Computed properties of CsZnAlF6 (P312)

CsZnAlF6 was built from CsHgAlF6 (P312) by replacing Hg by Zn.

Method
Our DFT code relaxed the cell in r2SCAN, with our DFT code's soft PAW datasets, plane waves to 500 eV, Gaussian smearing of 0.1 eV. That geometry also served for PBEsol+SOC (VASP). A copy was also relaxed with the hybrid HSE06 (our DFT code) and PBEsol (our DFT code).

Computing times, on virtual CPUs of a shared AMD EPYC server
Method | k-points | One run
r2SCAN (our DFT code) | 7×7×5 | 62 s on 1 CPU
PBEsol (our DFT code) | 7×7×5 | 38 s on 1 CPU
PBEsol+SOC (VASP) | 7×7×5 | not given
SCAN (VASP) | 7×7×5 | not given
HSE06 (our DFT code) | 7×7×5 | 2.6 min on 4 CPUs
HSE06 (VASP) | 8×8×6 | not given
HSE06+BSE (VASP) | 5×5×4 | not given
One run is the wall time to compute the 9-atom cell from scratch, at fixed geometry with those k-points, plus any analysis of its bands, orbitals and charges, which differs between methods. HSE06 (VASP) takes its exact exchange from every second k-point along each axis. The time of a method with +BSE in its name includes its semilocal bands and screening, but not the run whose gap it borrows.

Structure
The crystal is trigonal (P312). Its primitive cell in extended XYZ format, in Å:
9
Lattice="5.1902 0 0 -2.5951 4.4948 0 0 0 6.5053" pbc="T T T"
F 1.985 0.139 4.296
F 4.077 1.65 4.296
F 1.723 2.706 4.296
F 3.467 2.706 2.209
F 3.205 0.139 2.209
F 1.113 1.65 2.209
Al 2.595 1.498 3.253
Cs 0 0 0
Zn 0 2.997 3.253

Cs has 6 F at 2.97 Å; Al has 6 F at 1.82 Å; Zn has 6 F at 2.03 Å.

Properties
Band gap (eV): r2SCAN gives 6.26, HSE06 gives 7.78, PBEsol gives 5.50, PBEsol+SOC gives 5.42
Formation energy (eV/atom): r2SCAN gives −3.289, HSE06 gives −3.181, PBEsol gives −3.024
Volume per atom (Å³): r2SCAN gives 16.86, HSE06 gives 17.17, PBEsol gives 16.80
Bulk modulus (GPa): HSE06 gives 38, PBEsol gives 40
Harmonic-mean electron mass (m_e): r2SCAN gives 0.565, HSE06 gives 0.559, PBEsol gives 0.563
Harmonic-mean hole mass (m_e): HSE06 gives 3.98
Shear modulus (GPa): HSE06 gives 16, PBEsol gives 16
Debye temperature from elasticity (K): HSE06 gives 268, PBEsol gives 266

In r2SCAN the gap is nearly direct; the valence edge is mainly F p and Zn d; the conduction edge is mainly Cs s. Excitons were added by the Bethe-Salpeter equation (HSE06+BSE, in VASP), on PBEsol bands moved rigidly to the gap of HSE06. In tests, such excitons' binding energies lay up to 35% above those of published calculations. The ions are held still. In a polar crystal their screening weakens the real binding, at times severalfold if it is well under 1 eV. The equation's k-mesh and limited bands can put its refractive index 5% off, or 10% near the absorption edge. HSE06's gap is often 1 to 3 eV too narrow in a wide-gap crystal, and about 1 eV in a thin film, which puts the excitons too low by as much, and an index up to 15% too high. In HSE06+BSE, the lowest direct exciton's binding energy is 2.37 eV, the lowest bright exciton's energy is 6.27 eV and the mean refractive index at 589 nm is 1.46. The binding energy counts from the smallest direct gap, and that exciton is dark or weak.

Stability
At 0 K, r2SCAN finds no imaginary vibration at the zone centre.